Relaxed structures: LiN3

In LiN3, every Li atom was replaced by Na or K. Each began in the structure of LiN3, and the atoms and the lattice relaxed within its symmetry.

LiN3 (C2/m), relaxed in vdW-DF-cx (VASP):
{"group": "C2/m", "cell": {"a": 5.533, "b": 3.285, "c": 4.868, "beta": 104.64}, "sites": [["Li", "2a", 0, 0, 0], ["N", "2d", 0, 0.5, 0.5], ["N", "4i", 0.1153, 0.5, 0.7406]]}

LiN3 (C2/m), relaxed in rMS-RPBEl (VASP):
{"group": "C2/m", "cell": {"a": 5.857, "b": 3.399, "c": 5.159, "beta": 110.52}, "sites": [["Li", "2a", 0, 0, 0], ["N", "2d", 0, 0.5, 0.5], ["N", "4i", 0.0902, 0.5, 0.7452]]}

LiN3 (C2/m), relaxed in LDA (SIESTA):
{"group": "C2/m", "cell": {"a": 5.372, "b": 3.204, "c": 4.741, "beta": 102.85}, "sites": [["Li", "2a", 0, 0, 0], ["N", "2d", 0, 0.5, 0.5], ["N", "4i", 0.1219, 0.5, 0.7453]]}

NaN3 (C2/m), relaxed in vdW-DF-cx (VASP):
{"group": "C2/m", "cell": {"a": 6.264, "b": 3.678, "c": 5.339, "beta": 107.52}, "sites": [["N", "2d", 0, 0.5, 0.5], ["N", "4i", 0.0994, 0.5, 0.7273], ["Na", "2a", 0, 0, 0]]}

NaN3 (C2/m), relaxed in LDA (SIESTA):
{"group": "C2/m", "cell": {"a": 5.848, "b": 3.567, "c": 5.028, "beta": 102.13}, "sites": [["N", "2d", 0, 0.5, 0.5], ["N", "4i", 0.1174, 0.5, 0.7268], ["Na", "2a", 0, 0, 0]]}

KN3 (R-3m), relaxed in vdW-DF-cx (VASP):
{"group": "R-3m", "cell": {"a": 4.143, "c": 16.452}, "sites": [["K", "3a", 0, 0, 0], ["N", "3b", 0, 0, 0.5], ["N", "6c", 0, 0, 0.4278]]}

KN3 (R-3m), relaxed in rMS-RPBEl (VASP):
{"group": "R-3m", "cell": {"a": 4.417, "c": 16.516}, "sites": [["K", "3a", 0, 0, 0], ["N", "3b", 0, 0, 0.5], ["N", "6c", 0, 0, 0.4279]]}

KN3 (R-3m), relaxed in LDA (SIESTA):
{"group": "R-3m", "cell": {"a": 4.011, "c": 16.077}, "sites": [["K", "3a", 0, 0, 0], ["N", "3b", 0, 0, 0.5], ["N", "6c", 0, 0, 0.425]]}
